Relaxed structures from a DFT study of interstitial Na in Cu2O (Pn-3m)

They can include metastable forms and reference structures, such as a clean host or a free molecule. Learned potentials proposed many of the starting structures, and made any amorphous part.

A periodic cell (Cu36NaO18, charge -1), relaxed in HSE06:
55
Lattice="0 -4.2466 -8.4931 -8.4931 0 4.2466 -4.2466 8.4931 0" pbc="T T T"
O -3.224 1.151 -7.409
Cu -3.988 -2.328 -6.675
Cu -2.167 0.024 -6.375
Cu -6.283 4.1 -6.379
Cu -4.356 2.082 -6.264
O -5.123 -1.469 -5.574
O -1.105 -1.097 -5.342
O -9.47 3.152 -5.338
O -5.485 3.028 -5.114
Cu -6.216 1.238 -4.487
Cu -4.218 -0.282 -4.376
Cu -8.382 -4.113 -4.286
Na -5.238 -3.345 -4.33
Cu -2.158 -2.196 -4.271
Cu -10.627 2.165 -4.277
Cu -4.396 4.188 -4.173
Cu -6.693 -1.122 -4.127
Cu -8.659 0.307 -4.105
Cu -2.387 2.101 -4.079
Cu -7.63 3.253 -4.022
O -7.282 -2.947 -3.368
O -7.517 5.254 -3.211
O -3.33 0.848 -3.139
O -7.759 1.52 -2.864
Cu -8.432 -1.973 -2.255
Cu -2.118 -0.06 -2.103
Cu -4.327 2.035 -2.106
Cu -8.456 6.402 -2.062
Cu -4.25 6.405 -2.114
Cu -6.528 0.241 -2.045
Cu -6.409 4.328 -2.044
Cu -10.919 4.45 -2.002
Cu -8.881 2.433 -1.804
O -5.387 -1.004 -1.098
O -5.305 3.209 -1.058
O -5.23 7.483 -1
O -10.01 3.422 -0.764
Cu -4.175 -0.067 -0.087
Cu -1.949 2.143 -0.149
Cu -8.549 -0.016 -0.015
Cu -6.375 2.102 -0.01
Cu -4.234 4.279 0.005
Cu -10.693 6.412 -0.039
Cu -6.306 6.353 -0.008
Cu -8.639 4.341 0.081
O -2.867 0.879 0.82
O -7.34 5.232 1.021
O -11.77 5.328 1.015
O -7.444 1.013 1.054
Cu -6.332 -0.194 1.944
Cu -6.229 4.005 1.962
Cu -8.451 2.185 2.093
Cu -10.669 4.308 2.096
Cu -8.402 6.298 2.121
O -9.481 3.354 3.121

A periodic cell (Cu36NaO18, charge +1), relaxed in DD-RSH-CAM:
55
Lattice="0 -4.2466 -8.4931 -8.4931 0 4.2466 -4.2466 8.4931 0" pbc="T T T"
O -3.309 1.104 -7.48
Cu -6.362 0.027 -6.359
Cu -2.215 0.074 -6.419
Cu -4.308 2.172 -6.362
Cu -4.231 -2.11 -6.341
Cu -6.377 4.212 -6.307
O -1.1 -0.962 -5.376
O -5.254 -0.993 -5.296
O -9.56 3.206 -5.265
O -5.285 3.228 -5.205
Cu -4.269 4.931 -4.888
Cu -6.35 -2.059 -4.273
Cu -2.141 -2.031 -4.276
Cu -6.482 2.115 -4.316
Cu -8.514 0.014 -4.244
Cu -4.213 0.075 -4.212
Cu -10.683 2.157 -4.248
Cu -8.497 4.299 -4.217
O -7.478 -3.098 -3.247
O -7.445 1.049 -3.164
Na -4.277 3.193 -3.163
O -7.429 5.398 -3.179
O -3.187 1.177 -3.141
Cu -8.536 -1.905 -2.317
Cu -2.117 0.041 -2.156
Cu -8.518 2.158 -2.157
Cu -10.654 4.321 -2.19
Cu -4.276 -2.089 -2.092
Cu -6.402 -0.016 -2.072
Cu -4.287 6.352 -2.135
Cu -6.5 4.281 -2.03
Cu -4.256 1.449 -1.461
O -5.326 3.127 -1.142
O -9.588 3.247 -1.13
O -5.347 7.433 -1.089
O -5.365 -1.094 -0.978
Cu -0.033 0.03 -0.045
Cu -8.512 0.055 -0.021
Cu -10.53 2.098 -0.033
Cu -6.396 2.145 -0.011
Cu -2.144 2.092 0.035
Cu -4.33 4.229 -0.04
Cu -8.526 4.266 -0.012
Cu -6.4 6.367 -0.006
Cu -10.666 6.33 0.08
Cu -4.289 -0.193 0.23
O -3.195 1.011 1.114
O -7.433 1.08 1.073
O -11.75 5.227 1.071
O -7.464 5.31 1.079
Cu -8.501 2.138 2.135
Cu -6.383 0.021 2.161
Cu -10.549 4.325 2.165
Cu -8.514 6.357 2.176
O -9.578 3.172 3.218

A periodic cell (Cu36NaO18, net moment 1 μB), relaxed in DD-RSH-CAM:
55
Lattice="0 -4.2466 -8.4931 -8.4931 0 4.2466 -4.2466 8.4931 0" pbc="T T T"
O -3.207 1.144 -7.424
Cu -4.027 -2.261 -6.65
Cu -2.167 0.016 -6.37
Cu -6.305 4.143 -6.389
Cu -4.322 2.118 -6.3
O -5.147 -1.38 -5.52
O -1.112 -1.112 -5.329
O -9.467 3.181 -5.342
O -5.458 3.074 -5.166
Cu -6.188 1.294 -4.493
Cu -4.219 -0.246 -4.362
Cu -8.395 -4.141 -4.286
Na -5.247 -3.325 -4.343
Cu -2.169 -2.206 -4.255
Cu -10.619 2.172 -4.288
Cu -4.377 4.212 -4.188
Cu -6.719 -1.189 -4.112
Cu -8.638 0.285 -4.11
Cu -2.349 2.087 -4.108
Cu -7.664 3.284 -4.055
O -7.299 -3.004 -3.318
O -3.345 0.876 -3.155
O -7.533 5.237 -3.201
O -7.71 1.434 -2.952
Cu -8.466 -2.061 -2.206
Cu -2.141 -0.062 -2.121
Cu -4.338 2.055 -2.118
Cu -6.402 4.315 -2.062
Cu -8.491 6.389 -2.074
Cu -4.25 6.396 -2.127
Cu -6.555 0.221 -2.027
Cu -10.835 4.39 -2.003
Cu -8.818 2.334 -1.843
O -5.413 -1 -1.121
O -5.315 3.209 -1.053
O -5.241 7.479 -1.034
O -9.898 3.354 -0.795
Cu -4.214 -0.053 -0.096
Cu -1.977 2.148 -0.108
Cu -8.558 -0.024 -0.003
Cu -6.39 2.115 -0.001
Cu -4.231 4.284 -0.009
Cu -10.695 6.41 -0.04
Cu -6.297 6.357 -0.004
Cu -8.592 4.309 0.099
O -2.944 0.906 0.843
O -11.742 5.317 1.028
O -7.468 1.032 1.057
O -7.333 5.251 1.057
Cu -6.353 -0.166 1.956
Cu -6.226 4.05 1.983
Cu -8.454 2.185 2.129
Cu -10.635 4.32 2.124
Cu -8.428 6.336 2.091
O -9.469 3.352 3.177

A periodic cell (Cu36NaO18, charge -1), relaxed in DD-RSH-CAM:
55
Lattice="0 -4.2466 -8.4931 -8.4931 0 4.2466 -4.2466 8.4931 0" pbc="T T T"
O -3.214 1.149 -7.408
Cu -4.01 -2.329 -6.65
Cu -2.166 0.021 -6.371
Cu -6.283 4.123 -6.395
Cu -4.336 2.103 -6.277
O -5.132 -1.451 -5.553
O -1.111 -1.108 -5.344
O -9.474 3.168 -5.335
O -5.473 3.052 -5.142
Cu -6.197 1.263 -4.474
Cu -4.205 -0.286 -4.358
Cu -8.391 -4.13 -4.291
Na -5.237 -3.339 -4.325
Cu -2.164 -2.199 -4.266
Cu -10.626 2.179 -4.27
Cu -4.386 4.194 -4.179
Cu -6.71 -1.165 -4.13
Cu -8.669 0.312 -4.117
Cu -2.364 2.099 -4.082
Cu -7.631 3.274 -4.053
O -7.294 -2.984 -3.346
O -7.523 5.26 -3.199
O -3.323 0.865 -3.137
O -7.734 1.503 -2.898
Cu -8.451 -2.017 -2.239
Cu -2.122 -0.055 -2.103
Cu -4.329 2.045 -2.105
Cu -8.481 6.399 -2.065
Cu -4.253 6.4 -2.118
Cu -6.533 0.238 -2.03
Cu -6.411 4.318 -2.045
Cu -10.876 4.421 -2.004
Cu -8.849 2.412 -1.825
O -5.394 -1.01 -1.086
O -5.303 3.214 -1.045
O -5.237 7.475 -1.014
O -9.964 3.397 -0.771
Cu -4.181 -0.064 -0.09
Cu -1.967 2.143 -0.149
Cu -8.561 -0.021 -0.022
Cu -6.384 2.11 -0.012
Cu -4.227 4.284 0.007
Cu -10.692 6.405 -0.029
Cu -6.306 6.36 -0.005
Cu -8.623 4.334 0.091
O -2.897 0.897 0.826
O -7.457 1.015 1.038
O -7.341 5.25 1.029
O -11.767 5.327 1.022
Cu -6.339 -0.165 1.958
Cu -6.233 4.01 1.958
Cu -8.457 2.179 2.091
Cu -10.663 4.305 2.095
Cu -8.416 6.318 2.109
O -9.485 3.343 3.124

A periodic cell (Cu36NaO18, charge +1), relaxed in HSE06:
55
Lattice="0 -4.2466 -8.4931 -8.4931 0 4.2466 -4.2466 8.4931 0" pbc="T T T"
O -3.136 1.029 -7.472
Cu -4.234 -2.045 -6.481
Cu -4.188 2.07 -6.388
Cu -2.133 -0.042 -6.346
Cu -6.316 4.177 -6.331
O -5.367 -1.162 -5.299
O -1.09 -1.12 -5.268
O -5.246 3.085 -5.284
O -9.518 3.27 -5.267
Cu -4.277 -0.086 -4.255
Cu -10.596 2.155 -4.261
Na -5.309 -3.191 -4.212
Cu -2.149 -2.184 -4.198
Cu -7.041 -1.471 -4.248
Cu -8.718 0.179 -4.227
Cu -6.177 1.894 -4.211
Cu -2.155 2.06 -4.21
Cu -7.83 3.561 -4.226
Cu -4.245 4.212 -4.219
Cu -12.706 4.282 -4.183
O -7.356 -3.123 -3.173
O -7.456 1.043 -3.156
O -3.219 0.972 -3.169
O -7.51 5.237 -3.185
Cu -8.48 -2.142 -2.088
Cu -6.39 -0.018 -2.078
Cu -2.131 -0.038 -2.075
Cu -8.513 2.105 -2.071
Cu -4.254 2.075 -2.111
Cu -6.397 4.245 -2.1
Cu -4.266 6.386 -2.077
Cu -10.743 4.242 -1.966
Cu -8.366 6.355 -1.97
O -5.322 3.164 -1.069
O -5.281 -1.054 -1.03
O -9.597 3.155 -1.011
O -5.287 7.446 -0.976
Cu -8.534 -0.021 0.023
Cu -4.215 0 0.043
Cu -6.383 2.109 0.012
Cu -2.126 2.103 0.008
Cu -8.523 4.235 0.038
Cu -4.244 4.228 -0.019
Cu -10.611 6.379 0.02
Cu -6.371 6.361 0.053
O -3.125 1.029 1.117
O -7.469 1.058 1.073
O -11.723 5.343 1.063
O -7.454 5.3 1.106
Cu -6.387 -0.099 2.021
Cu -8.535 2.137 2.128
Cu -6.373 4.199 2.116
Cu -10.673 4.261 2.106
Cu -8.53 6.394 2.14
O -9.613 3.213 3.179

A periodic cell (Cu36NaO18, charge +1), relaxed in r2SCAN:
55
Lattice="0 -4.2466 -8.4931 -8.4931 0 4.2466 -4.2466 8.4931 0" pbc="T T T"
O -3.335 1.107 -7.49
Cu -6.361 0.037 -6.354
Cu -2.231 0.092 -6.42
Cu -4.32 2.182 -6.36
Cu -4.208 -2.108 -6.322
Cu -6.342 4.21 -6.284
O -1.094 -0.927 -5.39
O -5.234 -0.972 -5.3
O -9.557 3.213 -5.247
O -5.255 3.236 -5.164
Cu -4.273 4.976 -4.929
Cu -6.534 2.122 -4.381
Cu -6.326 -2.048 -4.283
Cu -2.101 -2.035 -4.281
Cu -10.697 2.154 -4.255
Cu -8.512 0.009 -4.236
Cu -4.195 0.081 -4.193
Cu -8.486 4.301 -4.2
O -7.476 -3.086 -3.293
O -7.434 1.059 -3.164
Na -4.27 3.189 -3.164
O -7.403 5.401 -3.175
O -3.204 1.206 -3.107
Cu -8.533 -1.873 -2.353
Cu -8.519 2.171 -2.161
Cu -10.698 4.325 -2.182
Cu -4.279 -2.109 -2.091
Cu -6.371 -0.002 -2.067
Cu -2.132 0.051 -2.141
Cu -4.293 6.344 -2.149
Cu -6.55 4.272 -1.966
Cu -4.256 1.41 -1.416
O -5.308 3.109 -1.177
O -9.624 3.234 -1.133
O -5.354 7.421 -1.091
O -5.372 -1.127 -0.967
Cu -8.515 0.084 -0.021
Cu -10.483 2.027 -0.02
Cu -6.369 2.133 -0.026
Cu -2.17 2.085 0.019
Cu -8.538 4.242 -0.018
Cu -4.348 4.22 -0.049
Cu -6.412 6.355 -0.01
Cu -10.7 6.309 0.079
Cu -4.286 -0.232 0.264
O -3.183 0.995 1.143
O -7.415 1.085 1.078
O -11.782 5.19 1.059
O -7.476 5.297 1.074
Cu -8.507 2.145 2.125
Cu -6.371 0.017 2.161
Cu -10.496 4.397 2.154
Cu -8.518 6.36 2.177
O -9.591 3.18 3.211
Cu -8.524 0.03 4.175

A periodic cell (Cu36NaO18, charge +1), relaxed in DD-RSH-CAM:
55
Lattice="0 -4.2466 -8.4931 -8.4931 0 4.2466 -4.2466 8.4931 0" pbc="T T T"
O -3.135 1.03 -7.46
Cu -4.228 -2.067 -6.462
Cu -4.192 2.07 -6.38
Cu -2.126 -0.045 -6.348
Cu -6.315 4.181 -6.342
O -5.357 -1.161 -5.297
O -1.083 -1.128 -5.278
O -5.256 3.093 -5.286
O -9.529 3.268 -5.273
Cu -4.269 -0.087 -4.251
Cu -10.605 2.158 -4.257
Na -5.311 -3.193 -4.215
Cu -2.152 -2.179 -4.204
Cu -7.038 -1.482 -4.247
Cu -8.706 0.174 -4.229
Cu -6.185 1.904 -4.213
Cu -2.152 2.059 -4.209
Cu -7.84 3.571 -4.225
Cu -4.248 4.211 -4.217
Cu -12.707 4.269 -4.191
O -7.355 -3.144 -3.173
O -7.456 1.047 -3.16
O -3.224 0.981 -3.165
O -7.512 5.251 -3.178
Cu -8.478 -2.163 -2.085
Cu -6.396 -0.01 -2.071
Cu -2.132 -0.034 -2.079
Cu -8.508 2.103 -2.067
Cu -4.257 2.083 -2.107
Cu -6.397 4.258 -2.094
Cu -4.266 6.38 -2.082
Cu -10.715 4.23 -1.98
Cu -8.4 6.363 -1.986
O -5.322 3.174 -1.066
O -5.295 -1.051 -1.023
O -9.584 3.15 -1.002
O -5.293 7.44 -0.987
Cu -8.534 -0.028 0.018
Cu -4.218 -0.001 0.04
Cu -6.386 2.116 0.008
Cu -2.119 2.105 0.008
Cu -8.514 4.234 0.046
Cu -4.239 4.233 -0.014
Cu -10.62 6.376 0.023
Cu -6.367 6.361 0.056
O -3.125 1.028 1.107
O -7.473 1.06 1.063
O -11.719 5.332 1.068
O -7.448 5.303 1.113
Cu -6.397 -0.077 2.037
Cu -8.538 2.134 2.119
Cu -6.361 4.202 2.116
Cu -10.665 4.256 2.112
Cu -8.535 6.395 2.134
O -9.599 3.21 3.181

A periodic cell (Cu36NaO18, atomic moments summing to 0.9 μB), relaxed in r2SCAN:
55
Lattice="0 -4.2466 -8.4931 -8.4931 0 4.2466 -4.2466 8.4931 0" pbc="T T T"
O -3.351 1.102 -7.499
Cu -4.16 -2.104 -6.388
Cu -2.212 0.101 -6.447
Cu -4.345 2.162 -6.38
Cu -6.324 0.032 -6.335
Cu -6.347 4.211 -6.328
O -1.056 -0.916 -5.44
O -5.131 -0.957 -5.322
O -9.511 3.183 -5.213
O -5.307 3.196 -5.193
Cu -4.294 4.934 -4.982
Cu -6.58 2.059 -4.425
Cu -6.228 -2.041 -4.313
Cu -2.063 -2.018 -4.316
Cu -10.695 2.144 -4.251
Cu -8.417 0.025 -4.197
Cu -4.127 0.078 -4.164
Cu -8.434 4.298 -4.196
O -7.417 -3.073 -3.365
Na -4.373 3.103 -3.185
O -3.35 5.077 -3.172
O -7.371 5.436 -3.192
O -7.357 1.04 -3.077
O -3.173 1.218 -3.057
Cu -8.48 -1.885 -2.383
Cu -10.711 4.32 -2.207
Cu -2.096 0.052 -2.095
Cu -8.477 2.173 -2.136
Cu -4.32 6.256 -2.127
Cu -8.516 6.373 -2.085
Cu -6.287 -0.033 -1.986
Cu -6.572 4.298 -1.933
Cu -4.16 1.43 -1.293
O -5.34 3.099 -1.168
O -9.644 3.217 -1.159
O -5.338 7.376 -1.067
O -5.377 -1.239 -0.895
Cu -4.342 4.194 -0.06
Cu -8.509 0.065 -0.019
Cu -10.463 2.045 0.024
Cu -6.357 2.072 -0.018
Cu -2.059 2.097 -0.009
Cu -8.552 4.206 -0.028
Cu -6.421 6.305 -0.005
Cu -10.739 6.183 0.094
Cu -4.267 -0.303 0.292
O -7.39 1.019 1.099
O -3.153 0.997 1.063
O -7.483 5.234 1.083
Cu -8.456 2.13 2.116
Cu -10.517 4.328 2.143
Cu -6.316 -0.017 2.183
Cu -8.507 6.306 2.2
O -9.482 3.223 3.202
Cu -8.505 0.012 4.178
